Computed properties of Li2SnO3 (Cmc21)

This crystal was built from Li2GeO3 (Cmc21) by replacing Ge by Sn.

PBEsol: plane-wave DFT (VASP), gave the structure
HSE06@PBE: hybrid DFT (GPAW), at the PBEsol geometry
MACE-MPA-0: machine-learned potential, relaxed for itself
r2SCAN: meta-GGA DFT (GPAW), at the PBEsol geometry

Computing times, on virtual CPUs of a shared Intel Xeon server
Method | k-points | One run
PBEsol (VASP) | 5×5×5 | not given
r2SCAN (GPAW) | 5×5×5 | 7.5 min on 2 CPUs
HSE06@PBE (GPAW) | 3×3×3 | 2.7 min on 2 CPUs
MACE-MPA-0 | n/a | under 1 s on 1 CPU
One run is the wall time to compute the 12-atom cell from scratch, at fixed geometry with those k-points, plus any analysis of its bands, orbitals and charges, which differs between methods.

data_Li2SnO3
_symmetry_space_group_name_H-M 'Cmc21'
_symmetry_Int_Tables_number 36
_cell_length_a 10.054
_cell_length_b 5.601
_cell_length_c 5.088
_cell_angle_alpha 90
_cell_angle_beta 90
_cell_angle_gamma 90
loop_
_atom_site_label
_atom_site_fract_x
_atom_site_fract_y
_atom_site_fract_z
Li1 0.1807 0.3358 0.4866
O1 0 0.1539 0.5996
O2 0.1654 0.338 0.1066
Sn1 0 0.1975 0.9958

Li has 4 O at 1.93 to 2.16 Å; Sn has 4 O at 1.92 to 2.04 Å.

Property | Method and value
Band gap (eV) | PBEsol gives 2.08, HSE06@PBE gives 3.70, r2SCAN gives 2.67
Formation energy (eV/atom) | PBEsol gives −1.842, MACE-MPA-0 gives −1.904
Volume per atom (Å³) | PBEsol gives 11.94, MACE-MPA-0 gives 12.44
Mean static permittivity | PBEsol gives 7.9
Bulk modulus (GPa) | PBEsol gives 60, MACE-MPA-0 gives 54
Harmonic-mean electron mass (m_e) | PBEsol gives 0.444
Harmonic-mean hole mass (m_e) | PBEsol gives 1.27
Mean electronic permittivity | PBEsol gives 3.61
Shear modulus (GPa) | PBEsol gives 27, MACE-MPA-0 gives 27

In PBEsol the gap is direct; the valence edge is mainly O p.

A sample of this composition has been made, with a cell that fits C2/c (Hodeau et al., 1982).

At 0 K, PBEsol finds no imaginary vibration at the zone centre.